Relaxed structures: Pd5Si

One point defect at a time was put into Pd5Si: Pd vacancy (next to 2 Si); Pd vacancy (next to 10 Pd and 3 Si); O interstitial. The perfect cell has 36 atoms. Its lattice was held, and the atoms relaxed.

A neutral Pd vacancy (next to 2 Si) in Pd5Si (Cmcm), 36-atom cell, relaxed in r2SCAN:
{"group": "Amm2", "cell": {"a": 7.615, "b": 8.708, "c": 15.848}, "sites": [["Pd", "2a", 0, 0, 0.232], ["Pd", "2b", 0.5, 0, 0.0951], ["Pd", "2b", 0.5, 0, 0.2754], ["Pd", "4c", 0.1912, 0, 0.849], ["Pd", "4c", 0.2495, 0, 0.6677], ["Pd", "4c", 0.3029, 0, 0.4874], ["Pd", "4d", 0, 0.1684, 0.7364], ["Pd", "4d", 0, 0.1727, 0.5569], ["Pd", "4e", 0.5, 0.1656, 0.7781], ["Pd", "4e", 0.5, 0.1657, 0.5967], ["Pd", "8f", 0.1969, 0.1637, 0.3448], ["Pd", "8f", 0.252, 0.1672, 0.1664], ["Pd", "8f", 0.3017, 0.1683, 0.9874], ["Si", "2a", 0, 0, 0.4342], ["Si", "2b", 0.5, 0, 0.9036], ["Si", "4d", 0, 0.1757, 0.9293], ["Si", "4e", 0.5, 0.1658, 0.4015]]}

A neutral Pd vacancy (next to 2 Si) in Pd5Si (Cmcm), 36-atom cell, relaxed in PBEsol:
{"group": "Amm2", "cell": {"a": 7.598, "b": 8.567, "c": 15.778}, "sites": [["Pd", "2a", 0, 0, 0.2329], ["Pd", "2b", 0.5, 0, 0.0953], ["Pd", "2b", 0.5, 0, 0.2736], ["Pd", "4c", 0.1941, 0, 0.8477], ["Pd", "4c", 0.2495, 0, 0.6674], ["Pd", "4c", 0.3006, 0, 0.4881], ["Pd", "4d", 0, 0.1684, 0.7366], ["Pd", "4d", 0, 0.1724, 0.559], ["Pd", "4e", 0.5, 0.1658, 0.7756], ["Pd", "4e", 0.5, 0.1661, 0.5963], ["Pd", "8f", 0.1988, 0.1645, 0.3445], ["Pd", "8f", 0.2515, 0.167, 0.1665], ["Pd", "8f", 0.2993, 0.1676, 0.9884], ["Si", "2a", 0, 0, 0.4339], ["Si", "2b", 0.5, 0, 0.903], ["Si", "4d", 0, 0.1738, 0.9302], ["Si", "4e", 0.5, 0.1662, 0.4015]]}

A neutral Pd vacancy (next to 10 Pd and 3 Si) in Pd5Si (Cmcm), 36-atom cell, relaxed in r2SCAN:
35
Lattice="0 0 -7.6151 -8.7079 0 0 4.3539 7.9239 0" pbc="T T T"
Pd -4.364 5.076 -7.196
Pd -1.441 5.076 -7.196
Pd 1.451 5.084 -7.194
Pd -7.257 1.723 -5.685
Pd -4.334 1.757 -5.682
Pd -1.472 1.757 -5.682
Si -5.808 3.715 -5.695
Si -2.903 3.702 -5.713
Si 0.002 3.715 -5.695
Pd -2.903 6.81 -5.722
Pd -0.016 6.818 -5.709
Pd 2.918 6.818 -5.709
Pd -4.301 5.001 -4.2
Pd -1.504 5.001 -4.2
Pd 1.451 5.088 -4.221
Pd -2.903 0.032 -3.841
Pd -4.363 7.904 -3.788
Pd -1.442 7.904 -3.788
Pd -5.802 2.857 -3.382
Pd -0.004 2.857 -3.382
Pd -4.302 1.192 -1.962
Pd -1.503 1.192 -1.962
Pd -7.257 1.105 -1.923
Si -4.379 4.178 -1.895
Si -1.426 4.178 -1.895
Si 1.451 4.214 -1.892
Pd -2.903 6.136 -1.909
Pd 0.003 6.199 -1.909
Pd 2.9 6.199 -1.909
Pd -2.903 2.88 -0.459
Pd -5.817 2.832 -0.387
Pd 0.012 2.832 -0.387
Pd -5.783 0.005 -0.032
Pd -2.903 0.028 -0.007
Pd -0.022 0.005 -0.032

A neutral Pd vacancy (next to 10 Pd and 3 Si) in Pd5Si (Cmcm), 36-atom cell, relaxed in PBEsol:
35
Lattice="0 0 -7.5978 -8.5668 0 0 4.2834 7.8892 0" pbc="T T T"
Pd -4.289 5.063 -7.198
Pd -1.422 5.063 -7.198
Pd 1.428 5.07 -7.197
Pd -7.139 1.685 -5.677
Pd -4.267 1.708 -5.673
Pd -1.444 1.708 -5.673
Si -5.707 3.698 -5.686
Si -2.856 3.675 -5.674
Si -0.005 3.698 -5.686
Pd -2.856 6.777 -5.708
Pd -0.013 6.782 -5.7
Pd 2.869 6.782 -5.7
Pd -4.237 5.003 -4.172
Pd -1.474 5.003 -4.172
Pd 1.428 5.074 -4.199
Pd -2.856 0.026 -3.827
Pd -1.418 7.876 -3.783
Pd 4.273 7.876 -3.783
Pd -5.702 2.836 -3.396
Pd -0.01 2.836 -3.396
Pd -4.235 1.19 -1.955
Pd -1.477 1.19 -1.955
Pd -7.139 1.114 -1.921
Si -4.291 4.152 -1.893
Si -1.421 4.152 -1.893
Si 1.428 4.197 -1.893
Pd -2.856 6.155 -1.902
Pd 0.001 6.202 -1.906
Pd 2.855 6.202 -1.906
Pd -5.721 2.812 -0.374
Pd -2.856 2.844 -0.416
Pd 0.009 2.812 -0.374
Pd -5.695 0.006 -0.032
Pd -2.856 0.021 -0.014
Pd -0.017 0.006 -0.032

A neutral O interstitial in Pd5Si (Cmcm), 36-atom cell, relaxed in r2SCAN:
{"group": "Amm2", "cell": {"a": 7.615, "b": 8.708, "c": 15.848}, "sites": [["O", "2a", 0, 0, 0.982], ["Pd", "2a", 0, 0, 0.3893], ["Pd", "2a", 0, 0, 0.5713], ["Pd", "2b", 0.5, 0, 0.4299], ["Pd", "2b", 0.5, 0, 0.6108], ["Pd", "4c", 0.1993, 0, 0.1795], ["Pd", "4c", 0.2717, 0, 0.007], ["Pd", "4c", 0.3055, 0, 0.8221], ["Pd", "4d", 0, 0.1749, 0.0732], ["Pd", "4d", 0, 0.1776, 0.8794], ["Pd", "4e", 0.5, 0.1708, 0.1119], ["Pd", "4e", 0.5, 0.1731, 0.9293], ["Pd", "8f", 0.1975, 0.1648, 0.6806], ["Pd", "8f", 0.2495, 0.1631, 0.4999], ["Pd", "8f", 0.3059, 0.165, 0.3196], ["Si", "2a", 0, 0, 0.7612], ["Si", "2b", 0.5, 0, 0.2349], ["Si", "4d", 0, 0.1618, 0.2606], ["Si", "4e", 0.5, 0.165, 0.7367]]}

A neutral O interstitial in Pd5Si (Cmcm), 36-atom cell, relaxed in PBEsol:
{"group": "Amm2", "cell": {"a": 7.598, "b": 8.567, "c": 15.778}, "sites": [["O", "2a", 0, 0, 0.9829], ["Pd", "2a", 0, 0, 0.3911], ["Pd", "2a", 0, 0, 0.5717], ["Pd", "2b", 0.5, 0, 0.4298], ["Pd", "2b", 0.5, 0, 0.6082], ["Pd", "4c", 0.2017, 0, 0.179], ["Pd", "4c", 0.2696, 0, 0.0065], ["Pd", "4c", 0.3029, 0, 0.823], ["Pd", "4d", 0, 0.1753, 0.074], ["Pd", "4d", 0, 0.1781, 0.8815], ["Pd", "4e", 0.5, 0.1706, 0.1096], ["Pd", "4e", 0.5, 0.1724, 0.9293], ["Pd", "8f", 0.2006, 0.1647, 0.6799], ["Pd", "8f", 0.249, 0.1634, 0.4997], ["Pd", "8f", 0.3039, 0.1651, 0.3204], ["Si", "2a", 0, 0, 0.7613], ["Si", "2b", 0.5, 0, 0.2348], ["Si", "4d", 0, 0.1625, 0.2604], ["Si", "4e", 0.5, 0.165, 0.7366]]}
